AgAu5Sn2 (Pm)

This crystal was modelled from AgCu5Sn2 (Pm; itself made from Cu3Sn by substitution) by replacing Cu by Au. Relaxed with LDA (GPAW) in place of LDA (VASP), this cell has proportions that differ by 9%, so its geometry is uncertain.

The geometry is from LDA (VASP, 500 eV cutoff) under symmetry constraints. Values from the machine-learned potential MACE-MPA-0 follow a separate relaxation.

Computing times, on virtual CPUs of a shared server
Method | k-points | One run
LDA (VASP) | 8×9×7 | 2.6 min on 8 CPUs
rSCAN (VASP) | 8×9×7 | 11 min on 12 CPUs
MACE-MPA-0 | n/a | under 1 s on 1 CPU
One run is the wall time to compute the 8-atom cell from scratch, at fixed geometry with those k-points, plus any analysis of its bands, orbitals and charges, which differs between methods.

The density of states is a broadened average over interpolated bands, and can be 20% or more from the value at the Fermi level itself.

The crystal is monoclinic (Pm). Its primitive cell in extended XYZ format, in Å:
8
Lattice="5.277 0 -0.1139 0 4.7002 0 -0.2415 0 5.8411" pbc="T T T"
Au 3.413 2.35 5.605
Au 4.356 0 1.331
Au 0.726 2.35 1.506
Au 0.728 2.35 4.453
Au 1.544 0 2.994
Ag 4.246 0 4.22
Sn 3.31 2.35 2.748
Sn 1.82 0 0.052

Property | Method and value
Formation energy (eV/atom) | LDA gives −0.078, MACE-MPA-0 gives −0.069
Volume per atom (Å³) | LDA gives 18.09, MACE-MPA-0 gives 19.80
Bulk modulus (GPa) | MACE-MPA-0 gives 49
Density of states at E_F (states/eV per atom) | LDA gives 0.26

It has no band gap in LDA.

At 0 K, MACE-MPA-0 finds no imaginary vibration in a supercell of 64 atoms.